Relaxed structures: AlP

One point defect at a time was put into AlP: P-on-Al antisite; Al-on-P antisite; F interstitial. The perfect cell has 36 atoms. Its lattice was held, and the atoms relaxed.

A neutral P-on-Al antisite in AlP (P63mc), 36-atom cell, relaxed in r2SCAN (VASP):
{"group": "R3m", "cell": {"a": 11.586, "c": 19.037}, "sites": [["Al", "3a", 0, 0, 0.1102], ["Al", "3a", 0, 0, 0.445], ["Al", "9b", 0.1103, 0.5551, 0.279], ["Al", "9b", 0.1106, 0.5553, 0.6105], ["Al", "9b", 0.1109, 0.2218, 0.2771], ["Al", "18c", 0.0015, 0.3343, 0.1107], ["P", "3a", 0, 0, 0.3198], ["P", "3a", 0, 0, 0.6542], ["P", "3a", 0, 0, 0.7794], ["P", "3a", 0, 0, 0.985], ["P", "9b", 0.1056, 0.5528, 0.4857], ["P", "9b", 0.1109, 0.2218, 0.4872], ["P", "9b", 0.1111, 0.2221, 0.1524], ["P", "18c", 0.0006, 0.3338, 0.986]]}

A neutral P-on-Al antisite in AlP (P63mc), 36-atom cell, relaxed in LDA (CP2K):
{"group": "R3m", "cell": {"a": 11.491, "c": 18.897}, "sites": [["Al", "3a", 0, 0, 0.1099], ["Al", "3a", 0, 0, 0.4451], ["Al", "9b", 0.1105, 0.5552, 0.2797], ["Al", "9b", 0.1107, 0.5554, 0.61], ["Al", "9b", 0.1108, 0.2216, 0.277], ["Al", "18c", 0.0019, 0.3347, 0.1106], ["P", "3a", 0, 0, 0.3199], ["P", "3a", 0, 0, 0.6559], ["P", "3a", 0, 0, 0.7801], ["P", "3a", 0, 0, 0.9846], ["P", "9b", 0.1066, 0.5533, 0.485], ["P", "9b", 0.1108, 0.2215, 0.4877], ["P", "9b", 0.111, 0.222, 0.1523], ["P", "18c", 0.001, 0.3339, 0.9859]]}

A neutral Al-on-P antisite in AlP (P63mc), 36-atom cell, spin-polarized, relaxed in r2SCAN (VASP):
{"group": "R3m", "cell": {"a": 11.586, "c": 19.037}, "sites": [["Al", "3a", 0, 0, 0.1121], ["Al", "3a", 0, 0, 0.4432], ["Al", "3a", 0, 0, 0.6582], ["Al", "3a", 0, 0, 0.7878], ["Al", "9b", 0.0986, 0.5493, 0.2708], ["Al", "9b", 0.1095, 0.5548, 0.6139], ["Al", "9b", 0.1106, 0.5553, 0.9438], ["Al", "18c", 0.0008, 0.3367, 0.4441], ["P", "3a", 0, 0, 0.3184], ["P", "3a", 0, 0, 0.9875], ["P", "9b", 0.1081, 0.554, 0.4907], ["P", "9b", 0.109, 0.5545, 0.1482], ["P", "9b", 0.1101, 0.5551, 0.8191], ["P", "18c", 0.0012, 0.3342, 0.3198]]}

A neutral Al-on-P antisite in AlP (P63mc), 36-atom cell, spin-polarized, relaxed in LDA (CP2K) (doubtful):
{"group": "R3m", "cell": {"a": 11.491, "c": 18.897}, "sites": [["Al", "3a", 0, 0, 0.1124], ["Al", "3a", 0, 0, 0.443], ["Al", "3a", 0, 0, 0.6591], ["Al", "3a", 0, 0, 0.7872], ["Al", "9b", 0.1008, 0.5504, 0.27], ["Al", "9b", 0.1096, 0.5548, 0.6142], ["Al", "9b", 0.1106, 0.5553, 0.9438], ["Al", "18c", 0.0011, 0.3374, 0.4442], ["P", "3a", 0, 0, 0.3183], ["P", "3a", 0, 0, 0.9879], ["P", "9b", 0.1086, 0.5543, 0.4912], ["P", "9b", 0.1087, 0.5543, 0.1476], ["P", "9b", 0.1098, 0.5549, 0.8191], ["P", "18c", 0.002, 0.3353, 0.3199]]}

A neutral F interstitial in AlP (P63mc), 36-atom cell, relaxed in r2SCAN (VASP):
{"group": "R3m", "cell": {"a": 11.586, "c": 19.037}, "sites": [["Al", "9b", 0.1094, 0.5547, 0.3358], ["Al", "9b", 0.1101, 0.2201, 0.9989], ["Al", "9b", 0.111, 0.2221, 0.3292], ["Al", "9b", 0.1976, 0.0988, 0.4955], ["Al", "9b", 0.2191, 0.1096, 0.1676], ["Al", "9b", 0.2199, 0.11, 0.8331], ["F", "3a", 0, 0, 0.4646], ["P", "9b", 0.1014, 0.5507, 0.8716], ["P", "9b", 0.1015, 0.5507, 0.2126], ["P", "9b", 0.1107, 0.5554, 0.5409], ["P", "9b", 0.2206, 0.1103, 0.0428], ["P", "9b", 0.2209, 0.4418, 0.0377], ["P", "9b", 0.2215, 0.4429, 0.3753]]}

A neutral F interstitial in AlP (P63mc), 36-atom cell, relaxed in PBEsol (GPAW):
{"group": "R3m", "cell": {"a": 11.597, "c": 19.037}, "sites": [["Al", "9b", 0.1094, 0.5547, 0.3361], ["Al", "9b", 0.1099, 0.2197, 0.9988], ["Al", "9b", 0.1109, 0.2217, 0.3291], ["Al", "9b", 0.1982, 0.0991, 0.4956], ["Al", "9b", 0.2185, 0.1092, 0.1681], ["Al", "9b", 0.2199, 0.11, 0.8331], ["F", "3a", 0, 0, 0.4633], ["P", "9b", 0.1003, 0.5502, 0.8713], ["P", "9b", 0.1017, 0.5508, 0.2127], ["P", "9b", 0.1105, 0.5552, 0.5408], ["P", "9b", 0.2205, 0.1103, 0.043], ["P", "9b", 0.2208, 0.4415, 0.0376], ["P", "9b", 0.2212, 0.4425, 0.3752]]}

A neutral F interstitial in AlP (P63mc), 36-atom cell, relaxed in LDA (CP2K):
{"group": "R3m", "cell": {"a": 11.491, "c": 18.897}, "sites": [["Al", "9b", 0.1094, 0.5547, 0.3359], ["Al", "9b", 0.11, 0.2199, 0.9988], ["Al", "9b", 0.1108, 0.2217, 0.3292], ["Al", "9b", 0.1987, 0.0994, 0.4956], ["Al", "9b", 0.2187, 0.1093, 0.1679], ["Al", "9b", 0.22, 0.11, 0.833], ["F", "3a", 0, 0, 0.463], ["P", "9b", 0.1007, 0.5504, 0.8716], ["P", "9b", 0.1019, 0.551, 0.2126], ["P", "9b", 0.1106, 0.5553, 0.5408], ["P", "9b", 0.2206, 0.1103, 0.043], ["P", "9b", 0.2208, 0.4416, 0.0378], ["P", "9b", 0.2213, 0.4426, 0.3753]]}
